Trigonal Ba8InN4 from first principles

This crystal was built from Sr8AuN4 (R-3m) by replacing Au by In, then replacing Sr by Ba.

We optimised the atoms and lattice with plane-wave r2SCAN in VASP, keeping the symmetry. We then ran all-electron LDA (FLEUR) on the result. For comparison we relaxed it with PBEsol (VASP) and the machine-learned potential PET-OMat-S.

Computing times, on virtual CPUs of a shared Intel Xeon server
Method | k-points | One run
r2SCAN (VASP) | 5×5×5 | not given
r2SCAN (GPAW) | 5×5×5 | 78 min on 8 CPUs
PBEsol (VASP) | 5×5×5 | not given
LDA (FLEUR) | 5×5×5 | not given
SCAN (VASP) | 5×5×5 | not given
PET-OMat-S | n/a | under 1 s on 1 CPU
One run is the wall time to compute the 13-atom cell from scratch, at fixed geometry with those k-points, plus any analysis of its bands, orbitals and charges, which differs between methods.

The density of states is a broadened average over interpolated bands, and can be 20% or more from the value at the Fermi level itself. A review of the runs doubts the density of states, as the average over energy may be far from the value at the Fermi level itself, and can even change the other way.

The crystal is trigonal (R-3m). Its primitive cell in extended XYZ format, in Å:
13
Lattice="4.023 8.374 2.3227 0 8.374 -4.6453 -4.023 8.374 2.3227" pbc="T T T"
N 0 12.561 0
N -2.011 4.187 1.161
N 2.011 4.187 1.161
N 0 4.187 -2.323
Ba 0 5.693 0
Ba 0 19.429 0
Ba 0 14.05 2.326
Ba 0 11.073 -2.326
Ba 2.014 14.05 -1.163
Ba -2.014 11.073 1.163
Ba -2.014 14.05 -1.163
Ba 2.014 11.073 1.163
In 0 0 0

Method | Formation energy (eV/atom) | Volume per atom (Å³) | Bulk modulus (GPa) | Density of states within 0.4 eV of E_F (states/eV per atom)
r2SCAN | −0.555 | 36.11 | n/a | 0.49
PBEsol | −0.479 | 34.22 | n/a | 0.60
PET-OMat-S | −0.385 | 37.91 | 16 | n/a
LDA | n/a | n/a | n/a | 0.62

It has no band gap in r2SCAN. In GPAW, r2SCAN gives a formation energy of −0.478 eV/atom.

At 0 K, PET-OMat-S finds no imaginary vibration at the zone centre.